Crystal record: ZrRhPt (P63/mmc)

This crystal was built from TiRhPt (P63/mmc) by replacing Ti by Zr.

Method
The geometry is from r2SCAN (our DFT code, 500 eV cutoff) under symmetry constraints. Values from the hybrid HSE06 (our DFT code) follow a separate relaxation.

Computing times, on virtual CPUs of a shared AMD EPYC server
Method | k-points | One run
r2SCAN (our DFT code) | 9×9×7 | 43 s on 1 CPU
OFR2 (VASP) | 9×9×7 | not given
revTPSS (VASP) | 9×9×7 | not given
HSE12s (our DFT code) | 7×7×6 | 27 s on 4 CPUs
HSE06 (our DFT code) | 7×7×6 | 29 s on 4 CPUs
One run is the wall time to compute the 6-atom cell from scratch, at fixed geometry with those k-points, plus any analysis of its bands, orbitals and charges, which differs between methods.

The plasma energy is the unscreened one, from the bands' slopes on the Fermi surface, which was sampled on a fine grid of its own, and not on the k-mesh. It is not the plasmon's energy, which is shifted by transitions between bands. Among metals that have been measured, Drude fits to optical data mostly come within 10% of such values for simple and noble metals. They are up to about 40% lower for transition metals and their compounds, and lower still for strongly correlated ones. The mean over directions is a root mean square. Spin-orbit coupling can matter with Pt: in tests on metals with 5d elements, it lowered the plasma energy by 5% typically and 17% at most. The resistivity is only the part that phonons cause in a perfect, ordered crystal, by the Boltzmann equation with harmonic phonons and no thermal expansion. In tests, half of 74 compounds measured 1.1 to 2 times r2SCAN's value, or 1.2 to 2.1 times PBEsol's, in part from their defects. A quarter measured more, carbides often several times as much, and a few about a third less than was computed. Spin-orbit coupling is left out, and can matter with Pt: in tests with Ta, W, Re, Ir and Pt, leaving it out put the resistivity 4 to 36% low. The mean over directions is the inverse of the mean conductivity, and is near a polycrystal's value. HSE06 tends to make a metal's bands too wide and its moments too large, so a GGA is often nearer to measurement.

Structure
The crystal is hexagonal (P63/mmc). Its primitive cell in extended XYZ format, in Å:
6
Lattice="4.5493 0 0 -2.2746 3.9398 0 0 0 5.5302" pbc="T T T"
Zr 0 2.627 1.383
Zr 2.275 1.313 4.148
Rh 0 2.627 4.148
Rh 2.275 1.313 1.383
Pt 0 0 0
Pt 0 0 2.765

Properties
Property | r2SCAN | HSE06
Formation energy (eV/atom) | −0.961 | −1.094
Volume per atom (Å³) | 16.52 | 16.36
Resistivity from phonons at 300 K (mean over directions), in μΩ cm | 39.1 | n/a
Drude plasma energy (mean over directions), in eV | 3.89 | n/a

It has no band gap in r2SCAN. It has none in HSE12s or HSE06 either.

Stability
At 0 K, r2SCAN finds no imaginary vibration in a supercell of 192 atoms.